Relaxed structures: BaTiO3

One point defect at a time was put into BaTiO3: O vacancy (next to 1 Ti); Ti vacancy. The perfect cell has 30 atoms. Its lattice was held, and the atoms relaxed.

A neutral O vacancy (next to 1 Ti) in BaTiO3 (P4mm), 30-atom cell, spin-polarized, relaxed in PBE (VASP):
29
Lattice="3.9963 3.9963 -4.2274 3.9963 -3.9963 -4.2274 -3.9963 0 -8.4549" pbc="T T T"
Ti 3.988 0 -16.868
Ba 1.997 -1.986 -14.496
Ba 1.997 1.986 -14.496
O 2.037 0 -12.414
O 5.96 0 -12.429
O 0.015 -2.023 -12.346
Ti -0.008 0 -12.261
O 0.015 2.023 -12.346
Ti 3.983 0 -12.117
O -0.002 0 -10.32
O 3.997 0 -10.276
Ba 1.984 -1.996 -10.221
Ba 1.984 1.996 -10.221
O -0.005 -2.02 -8.18
O 4.002 -1.999 -8.157
O -0.005 2.02 -8.18
O 4.002 1.999 -8.157
O -2.019 0 -8.112
Ti -0.031 0 -8.114
O 2.004 0 -8.142
O 6.061 0 -8.099
Ti 3.965 0 -8.002
O 3.999 0 -6.096
Ba 1.999 -1.976 -6.024
O 0.001 0 -6.038
Ba 1.999 1.976 -6.024
Ti 0 0 -4.043
O 2.012 0 -3.936
O 0.018 0 -1.811

A neutral Ti vacancy in BaTiO3 (P4mm), 30-atom cell, spin-polarized, relaxed in PBE (VASP):
29
Lattice="3.9963 3.9963 -4.2274 3.9963 -3.9963 -4.2274 -3.9963 0 -8.4549" pbc="T T T"
Ba 1.987 -2.011 -14.441
Ba 1.987 2.011 -14.441
O 3.935 0 -14.191
O 0.013 -1.855 -12.4
Ti 4.003 0 -12.41
O 6.001 0 -12.391
O 0.013 1.855 -12.4
O 2.02 0 -12.282
Ti -0.015 0 -12.228
O -0.018 0 -10.361
Ba 1.902 -2.064 -10.314
Ba 1.902 2.064 -10.314
O 4.024 0 -10.189
O 1.977 0 -8.259
O 5.78 0 -8.334
O 3.944 -2.016 -8.239
O -1.785 0 -8.205
O 3.944 2.016 -8.239
O 0.038 -2.006 -8.06
Ti 3.903 0 -8.115
O 0.038 2.006 -8.06
Ti 0.016 0 -7.961
O 4.032 0 -6.221
O 0.05 0 -6.097
Ba 2.087 -2.058 -5.947
Ba 2.087 2.058 -5.947
O 2.027 0 -4.031
Ti -0.014 0 -3.906
O 0.073 0 -2.129
